Crystal record: Sn5SSe2Te2 (I4mm)

Sn5SSe2Te2 was modelled from Pb5SSe2Te2 (I4mm; itself made from PbSe by substitution) by replacing Pb by Sn.

How was it computed?
The geometry is from HSE06 (our DFT code, 420 eV cutoff) under symmetry constraints. Values from r2SCAN (our DFT code) and r2SCAN+SOC (our DFT code) follow a separate relaxation.

Computing times, on virtual CPUs of a shared AMD EPYC server
Method | k-points | One run
HSE06 (our DFT code) | 6×6×6 | 60 s on 12 CPUs
r2SCAN (our DFT code) | 6×6×6 | 81 s on 1 CPU
r2SCAN+SOC (our DFT code) | 6×6×6 | 2.1 min on 2 CPUs
CAM-B3LYP+SOC (our DFT code) | 4×4×4 | 4.4 min on 16 CPUs
One run is the wall time to compute the 10-atom cell from scratch, at fixed geometry with those k-points, plus any analysis of its bands, orbitals and charges, which differs between methods. Semilocal runs correct the energies, forces and stresses of CAM-B3LYP+SOC (our DFT code) for a coarse k-mesh, and a single run's time leaves them out.

A machine-learned potential finds that this structure, once disturbed, distorts and gains at least 14 meV per atom. The formation energy's elemental references include the S8 molecule.

Where are the atoms?
The crystal is tetragonal (I4mm). Its primitive cell in extended XYZ format, in Å:
10
Lattice="0 -4.3392 0 -4.3392 0 0 2.1696 -2.1696 -15.5716" pbc="T T T"
S 0 -4.339 -9.268
Se 0 -4.339 -2.978
Se -2.17 -2.17 -12.268
Te -2.17 -2.17 -6.143
Te 0 -4.339 -15.388
Sn 0 -4.339 -0.205
Sn -2.17 -2.17 -3.133
Sn 0 -4.339 -6.601
Sn -2.17 -2.17 -9.506
Sn 0 -4.339 -12.368

What is known of its stability?
The polar vibrations of monochalcogenides of Ge, Sn or Pb are sensitive to the pseudopotential, the basis and, with a narrow gap or none, the k-mesh. Under one functional, two programs can differ on them by tens of cm⁻¹, and even on whether the cell is stable, so a difference between methods needn't come from the functional. At 0 K, PBEsol in our DFT code finds it unstable, with imaginary vibration at the zone centre (down to 68i cm⁻¹).

What does the calculation predict?
Method | Band gap (eV) | Formation energy (eV/atom) | Volume per atom (Å³)
HSE06 | 0.30 | −0.304 | 29.32
r2SCAN | 0.21 | −0.320 | 29.47
r2SCAN+SOC | 0.07 | −0.308 | 29.48

TM in the program VASP has no result, as its relaxation didn't settle in 14 steps.